Orthorhombic ScPtGaAl from first principles

The starting structure is a calculated one from the Open Quantum Materials Database.

r2SCAN: meta-GGA DFT (our DFT code), gave the structure
HSE06: hybrid DFT (our DFT code), at the r2SCAN geometry
PBEsol: plane-wave DFT (our DFT code), relaxed for itself
MACE-MPA-0: machine-learned potential, relaxed for itself

Computing times, on virtual CPUs of a shared AMD EPYC server
Method | k-points | One run
r2SCAN (our DFT code) | 11×11×6 | 2.6 min on 2 CPUs
r2SCAN (VASP) | 11×11×6 | not given
PBEsol (our DFT code) | 11×11×6 | 1.9 min on 1 CPU
r2SCAN-L (VASP) | 11×11×6 | not given
r2SCAN+SOC (our DFT code) | 11×11×6 | 2.6 min on 8 CPUs
HISS (our DFT code) | 10×10×6 | 4.6 min on 12 CPUs
HSE06 (our DFT code) | 10×10×6 | 4.1 min on 12 CPUs
MACE-MPA-0 | n/a | under 1 s on 1 CPU
One run is the wall time to compute the 8-atom cell from scratch, at fixed geometry with those k-points, plus any analysis of its bands, orbitals and charges, which differs between methods.

HSE06 tends to make a metal's bands too wide and its moments too large, so a GGA is often nearer to measurement. The density of states is a broadened average over interpolated bands, and can be 20% or more from the value at the Fermi level itself.

{"space_group": "Cmc21 (No. 36)", "abc_angstrom": [4.187, 9.748, 6.679], "angles": [90, 90, 90], "sites": [["Al", "4a", 0, 0.6403, 0.1941], ["Sc", "4a", 0, 0.0774, 0.4987], ["Ga", "4a", 0, 0.373, 0.2943], ["Pt", "4a", 0, 0.2067, 0.9995]]}

At 0 K, PBEsol finds no imaginary vibration at the zone centre.

Property | r2SCAN | HSE06 | PBEsol | MACE-MPA-0
Formation energy (eV/atom) | −1.016 | n/a | −0.952 | −0.928
Volume per atom (Å³) | 17.04 | n/a | 16.78 | 17.21
Bulk modulus (GPa) | n/a | n/a | 127 | 113
Density of states at E_F (states/eV per atom) | 0.36 | 0.28 | 0.39 | n/a
Shear modulus (GPa) | n/a | n/a | 60 | 48
Debye temperature from elasticity (K) | n/a | n/a | 349 | 315
Highest phonon at Γ (cm⁻¹) | n/a | n/a | 335 | 304

It has no band gap in r2SCAN. It has none in HISS or HSE06 either.